Relaxed structures: Ca3SnF2

Hydrostatic pressure was applied to Ca3SnF2. The atoms and the lattice relaxed at each pressure.

Ca3SnF2 (Cmcm), relaxed in HSE06 (VASP):
{"group": "Cmcm", "cell": {"a": 9.028, "b": 11.668, "c": 5.281}, "sites": [["Ca", "4c", 0, 0.1115, 0.75], ["Ca", "8g", 0.2013, 0.386, 0.75], ["F", "8e", 0.1534, 0, 0], ["Sn", "4c", 0, 0.3043, 0.25]]}

Ca3SnF2 (Cmcm), relaxed in PBEsol (GPAW):
{"group": "Cmcm", "cell": {"a": 8.914, "b": 11.49, "c": 5.245}, "sites": [["Ca", "4c", 0, 0.1123, 0.75], ["Ca", "8g", 0.2005, 0.3864, 0.75], ["F", "8e", 0.1532, 0, 0], ["Sn", "4c", 0, 0.3055, 0.25]]}

Ca3SnF2 (Cmcm), relaxed in r2SCAN (VASP):
{"group": "Cmcm", "cell": {"a": 8.993, "b": 11.638, "c": 5.267}, "sites": [["Ca", "4c", 0, 0.1119, 0.75], ["Ca", "8g", 0.2008, 0.3862, 0.75], ["F", "8e", 0.153, 0, 0], ["Sn", "4c", 0, 0.304, 0.25]]}

Ca3SnF2 (Cmcm), at 0.5 GPa, relaxed in HSE06 (VASP):
{"group": "Cmcm", "cell": {"a": 8.994, "b": 11.61, "c": 5.268}, "sites": [["Ca", "4c", 0, 0.1121, 0.75], ["Ca", "8g", 0.2008, 0.3862, 0.75], ["F", "8e", 0.1532, 0, 0], ["Sn", "4c", 0, 0.3049, 0.25]]}

Ca3SnF2 (Cmcm), at 0.5 GPa, relaxed in PBEsol (GPAW):
{"group": "Cmcm", "cell": {"a": 8.88, "b": 11.434, "c": 5.233}, "sites": [["Ca", "4c", 0, 0.1129, 0.75], ["Ca", "8g", 0.2, 0.3866, 0.75], ["F", "8e", 0.153, 0, 0], ["Sn", "4c", 0, 0.3061, 0.25]]}

Ca3SnF2 (Cmcm), at 0.5 GPa, relaxed in r2SCAN (VASP):
{"group": "Cmcm", "cell": {"a": 8.959, "b": 11.582, "c": 5.254}, "sites": [["Ca", "4c", 0, 0.1125, 0.75], ["Ca", "8g", 0.2003, 0.3864, 0.75], ["F", "8e", 0.1529, 0, 0], ["Sn", "4c", 0, 0.3046, 0.25]]}

Ca3SnF2 (Cmcm), at 1 GPa, relaxed in HSE06 (VASP):
{"group": "Cmcm", "cell": {"a": 8.961, "b": 11.555, "c": 5.256}, "sites": [["Ca", "4c", 0, 0.1127, 0.75], ["Ca", "8g", 0.2004, 0.3864, 0.75], ["F", "8e", 0.1531, 0, 0], ["Sn", "4c", 0, 0.3055, 0.25]]}

Ca3SnF2 (Cmcm), at 1 GPa, relaxed in PBEsol (GPAW):
{"group": "Cmcm", "cell": {"a": 8.848, "b": 11.382, "c": 5.221}, "sites": [["Ca", "4c", 0, 0.1135, 0.75], ["Ca", "8g", 0.1996, 0.3867, 0.75], ["F", "8e", 0.1529, 0, 0], ["Sn", "4c", 0, 0.3066, 0.25]]}

Ca3SnF2 (Cmcm), at 1.5 GPa, relaxed in HSE06 (VASP):
{"group": "Cmcm", "cell": {"a": 8.929, "b": 11.502, "c": 5.244}, "sites": [["Ca", "4c", 0, 0.1133, 0.75], ["Ca", "8g", 0.1999, 0.3866, 0.75], ["F", "8e", 0.1529, 0, 0], ["Sn", "4c", 0, 0.3061, 0.25]]}

Ca3SnF2 (Cmcm), at 1.5 GPa, relaxed in PBEsol (GPAW):
{"group": "Cmcm", "cell": {"a": 8.817, "b": 11.332, "c": 5.21}, "sites": [["Ca", "4c", 0, 0.1141, 0.75], ["Ca", "8g", 0.1992, 0.3868, 0.75], ["F", "8e", 0.1527, 0, 0], ["Sn", "4c", 0, 0.3071, 0.25]]}

Ca3SnF2 (Cmcm), at 1.5 GPa, relaxed in r2SCAN (VASP):
{"group": "Cmcm", "cell": {"a": 8.896, "b": 11.48, "c": 5.232}, "sites": [["Ca", "4c", 0, 0.1136, 0.75], ["Ca", "8g", 0.1995, 0.3867, 0.75], ["F", "8e", 0.1526, 0, 0], ["Sn", "4c", 0, 0.3056, 0.25]]}

Ca3SnF2 (Cmcm), at 2 GPa, relaxed in HSE06 (VASP):
{"group": "Cmcm", "cell": {"a": 8.898, "b": 11.453, "c": 5.233}, "sites": [["Ca", "4c", 0, 0.1138, 0.75], ["Ca", "8g", 0.1996, 0.3867, 0.75], ["F", "8e", 0.1528, 0, 0], ["Sn", "4c", 0, 0.3066, 0.25]]}

Ca3SnF2 (Cmcm), at 2 GPa, relaxed in PBEsol (GPAW):
{"group": "Cmcm", "cell": {"a": 8.786, "b": 11.286, "c": 5.199}, "sites": [["Ca", "4c", 0, 0.1146, 0.75], ["Ca", "8g", 0.1988, 0.3869, 0.75], ["F", "8e", 0.1526, 0, 0], ["Sn", "4c", 0, 0.3076, 0.25]]}

Ca3SnF2 (Cmcm), at 2 GPa, relaxed in r2SCAN (VASP):
{"group": "Cmcm", "cell": {"a": 8.866, "b": 11.433, "c": 5.221}, "sites": [["Ca", "4c", 0, 0.1141, 0.75], ["Ca", "8g", 0.1991, 0.3868, 0.75], ["F", "8e", 0.1525, 0, 0], ["Sn", "4c", 0, 0.3061, 0.25]]}
